Relaxed structures: Co3Zn2O8

One point defect at a time was put into Co3Zn2O8: O vacancy (next to 2 Co and 2 Zn); Co vacancy; Zn-on-Co antisite. The perfect cell has 26 atoms. Its lattice was held, and the atoms relaxed.

A neutral Co vacancy in Co3Zn2O8 (P63mc), 26-atom cell, spin-polarized, relaxed in r2SCAN (VASP):
25
Lattice="2.8232 -4.8899 0 2.8232 4.8899 0 0 0 9.2318" pbc="T T T"
Zn 2.823 -1.64 0.243
O 2.823 1.621 1.273
O 2.823 -3.352 1.354
O 1.336 -0.772 1.365
O 4.31 -0.772 1.365
Co 1.387 0.799 2.262
Co 4.259 0.799 2.262
Co 2.823 3.279 2.265
O 2.823 4.882 3.245
O 2.823 0.165 3.308
O 1.565 2.351 3.333
O 4.082 2.351 3.333
Zn 2.823 -1.641 4.013
Zn 2.823 1.609 4.867
O 1.388 0.606 5.836
O 4.259 0.606 5.836
O 2.823 -1.569 5.923
O 2.823 3.267 5.961
Co 1.401 -0.786 6.829
Co 4.246 -0.786 6.829
O 2.823 4.782 7.83
O 2.823 -0.114 7.895
O 1.462 -2.14 8.077
O 4.184 -2.14 8.077
Zn 2.823 1.659 8.516

A neutral Co vacancy in Co3Zn2O8 (P63mc), 26-atom cell, spin-polarized, relaxed in PBEsol (Quantum ESPRESSO):
25
Lattice="2.8203 -4.885 0 2.8203 4.885 0 0 0 9.146" pbc="T T T"
Zn 2.82 -1.64 0.239
O 2.82 -3.35 1.345
O 2.82 1.609 1.27
O 1.335 -0.781 1.352
O 4.306 -0.781 1.352
Co 1.388 0.789 2.238
Co 4.253 0.789 2.238
Co 2.82 3.259 2.243
O 2.82 4.867 3.19
O 2.82 0.158 3.273
O 1.567 2.338 3.306
O 4.074 2.338 3.306
Zn 2.82 -1.649 3.973
Zn 2.82 1.593 4.855
O 1.369 0.618 5.767
O 4.271 0.618 5.767
O 2.82 -1.546 5.871
O 2.82 3.279 5.918
Co 1.392 -0.764 6.774
Co 4.249 -0.764 6.774
O 2.82 -0.095 7.825
O 2.82 4.743 7.777
O 1.483 -2.134 8.003
O 4.157 -2.134 8.003
Zn 2.82 1.692 8.397

A neutral Zn-on-Co antisite in Co3Zn2O8 (P63mc), 26-atom cell, spin-polarized, relaxed in r2SCAN (VASP):
26
Lattice="2.8232 -4.8899 0 2.8232 4.8899 0 0 0 9.2318" pbc="T T T"
Zn 2.823 -1.603 0.26
O 2.823 -3.331 1.346
O 2.823 1.644 1.281
O 1.33 -0.755 1.353
O 4.316 -0.755 1.353
Co 1.386 0.818 2.255
Co 4.26 0.818 2.255
Co 2.823 3.299 2.264
O 2.823 -4.875 3.24
O 2.823 0.189 3.292
O 1.569 2.364 3.33
O 4.078 2.364 3.33
Zn 2.823 -1.61 3.939
Zn 2.823 1.589 4.866
O 2.823 -1.511 5.864
O 1.381 0.662 5.882
O 4.266 0.662 5.882
O 2.823 3.283 5.965
Zn 2.823 -3.261 6.879
Co 1.38 -0.807 6.868
Co 4.266 -0.807 6.868
O 2.823 -0.158 7.946
O 2.823 4.711 7.88
O 1.53 -2.289 8.004
O 4.116 -2.289 8.004
Zn 2.823 1.648 8.566

A neutral Zn-on-Co antisite in Co3Zn2O8 (P63mc), 26-atom cell, spin-polarized, relaxed in PBEsol (Quantum ESPRESSO):
26
Lattice="2.8203 -4.885 0 2.8203 4.885 0 0 0 9.146" pbc="T T T"
Zn 2.82 -1.599 0.279
O 2.82 -3.328 1.33
O 1.325 -0.753 1.336
O 4.316 -0.753 1.336
O 2.82 1.639 1.275
Co 1.385 0.817 2.231
Co 4.256 0.817 2.231
Co 2.82 3.289 2.242
O 2.82 -4.876 3.19
O 2.82 0.191 3.254
O 1.571 2.359 3.301
O 4.07 2.359 3.301
Zn 2.82 -1.607 3.887
Zn 2.82 1.582 4.841
O 2.82 -1.505 5.808
O 1.369 0.656 5.812
O 4.271 0.656 5.812
O 2.82 3.279 5.924
Zn 2.82 -3.268 6.828
Co 1.382 -0.804 6.804
Co 4.259 -0.804 6.804
O 2.82 4.694 7.822
O 1.535 -2.274 7.943
O 4.105 -2.274 7.943
O 2.82 -0.153 7.871
Zn 2.82 1.658 8.457
